Relaxed structures: Hf2S2SeTe

Biaxial strain was applied to Hf2S2SeTe in the (0001) plane. Positive strain is tensile. Indices refer to the conventional cell of the ordered crystal (P3m1). The atoms and the rest of the lattice relaxed, so that the only stress is the imposed one.

Hf2S2SeTe (P3m1), -1.2% biaxial strain in the (0001) plane, relaxed in PBE+D3(BJ) (GPAW):
{"group": "P3m1", "cell": {"a": 3.56, "c": 12.798}, "sites": [["Hf", "1a", 0, 0, 0.2722], ["Hf", "1c", "2/3", "1/3", 0.7496], ["S", "1a", 0, 0, 0.8683], ["S", "1c", "2/3", "1/3", 0.3847], ["Se", "1a", 0, 0, 0.6142], ["Te", "1c", "2/3", "1/3", 0.1109]]}

Hf2S2SeTe (P3m1), +1.2% biaxial strain in the (0001) plane, relaxed in PBE+D3(BJ) (GPAW):
{"group": "P3m1", "cell": {"a": 3.646, "c": 12.641}, "sites": [["Hf", "1a", 0, 0, 0.2719], ["Hf", "1c", "2/3", "1/3", 0.7505], ["S", "1a", 0, 0, 0.868], ["S", "1c", "2/3", "1/3", 0.3827], ["Se", "1a", 0, 0, 0.6147], ["Te", "1c", "2/3", "1/3", 0.1122]]}

Hf2S2SeTe (P3m1), +2.4% biaxial strain in the (0001) plane, relaxed in PBE+D3(BJ) (GPAW):
{"group": "P3m1", "cell": {"a": 3.69, "c": 12.529}, "sites": [["Hf", "1a", 0, 0, 0.2718], ["Hf", "1c", "2/3", "1/3", 0.751], ["S", "1a", 0, 0, 0.8682], ["S", "1c", "2/3", "1/3", 0.3821], ["Se", "1a", 0, 0, 0.6145], ["Te", "1c", "2/3", "1/3", 0.1123]]}

Hf2S2SeTe (P3m1), +2.4% biaxial strain in the (0001) plane, other dimensions held, relaxed in PBE+D3(BJ) (GPAW):
{"group": "P3m1", "cell": {"a": 3.69, "c": 12.723}, "sites": [["Hf", "1a", 0, 0, 0.2714], ["Hf", "1c", "2/3", "1/3", 0.751], ["S", "1a", 0, 0, 0.8668], ["S", "1c", "2/3", "1/3", 0.3804], ["Se", "1a", 0, 0, 0.6164], ["Te", "1c", "2/3", "1/3", 0.114]]}
